Crystal record: CrPd2 (Fmmm)

CrPd2 was derived from CrRh2 (P63/mmc) by replacing Rh by Au, then replacing Au by Pd.

Method
r2SCAN: meta-GGA DFT, gave the structure
HSE06: hybrid DFT, relaxed for itself
PBEsol: plane-wave DFT, relaxed for itself

Computing times, on virtual CPUs of a shared AMD EPYC server
Method | k-points | One run
r2SCAN | 10×10×9 | 3.1 min on 1 CPU
PBEsol | 10×10×9 | 1.7 min on 1 CPU
r2SCAN (second run) | 10×10×9 | 1.7 min on 2 CPUs
HSE06 | 8×8×7 | 3.1 min on 8 CPUs
PBEsol+DMFT (w2dynamics) | 16×16×16 | not given
One run is the wall time to compute the 6-atom cell from scratch, at fixed geometry with those k-points, plus any analysis of its bands, orbitals and charges, which differs between methods. DMFT's k-points and times are for primitive cells, which can have fewer atoms, and one run covers its bands and all the iterations of its loop.

To within 0.02 Å, the relaxed crystal has the higher symmetry I4/mmm. In a test of crystals so near a higher symmetry, about one in twenty had stopped over 1 meV per atom short of its minimum. r2SCAN tends to overstate a metal's moments. HSE06 tends to make a metal's bands too wide and its moments too large, so a GGA is often nearer to measurement. The density of states is a broadened average over interpolated bands, and can be 20% or more from the value at the Fermi level itself. Bulk CrPd2 was computed with one antiparallel order, which can lower its symmetry. At its relaxed geometry under PBEsol, the parallel order ends about 310 meV per magnetic atom higher, and no other order was tried. That test may not hold for r2SCAN, which finds much larger moments.

Structure
The crystal is orthorhombic, Fmmm (No. 69), with a = 3.903 Å, b = 3.916 Å, c = 11.415 Å. Its sites are Cr 4b (0, 0, 1/2); Pd 8i (0, 0, 0.1609).

Stability
At 0 K, r2SCAN finds no imaginary vibration at the zone centre.

Properties
Property | r2SCAN | HSE06 | PBEsol
Formation energy (eV/atom) | −0.177 | −0.287 | −0.070
Volume per atom (Å³) | 14.54 | 14.96 | 13.81
Bulk modulus (GPa) | n/a | n/a | 186
Density of states within 0.4 eV of E_F (states/eV per atom) | 0.79 | 0.46 | 0.86
Shear modulus (GPa) | n/a | n/a | 91
Debye temperature from elasticity (K) | n/a | n/a | 405

It has no band gap in r2SCAN, and the states at the Fermi level are mainly Pd d and Cr d. It has none in HSE06 either. The machine-learned potential PET-OMat-S has no result, as it relaxes the parent to another structure. Dynamical mean-field theory (PBEsol+DMFT in w2dynamics; U = 4.5 eV and J = 0.7 eV on Cr d; U = 5.1 eV and J = 0.7 eV on Pd d) describes the paramagnet at 600 K. Such results depend on U and J. The paramagnet is a bad metal, in which d electrons of Cr scatter too strongly to form quasiparticles, so it has no mass enhancement. It has unscreened d moments of up to 4.1 μB.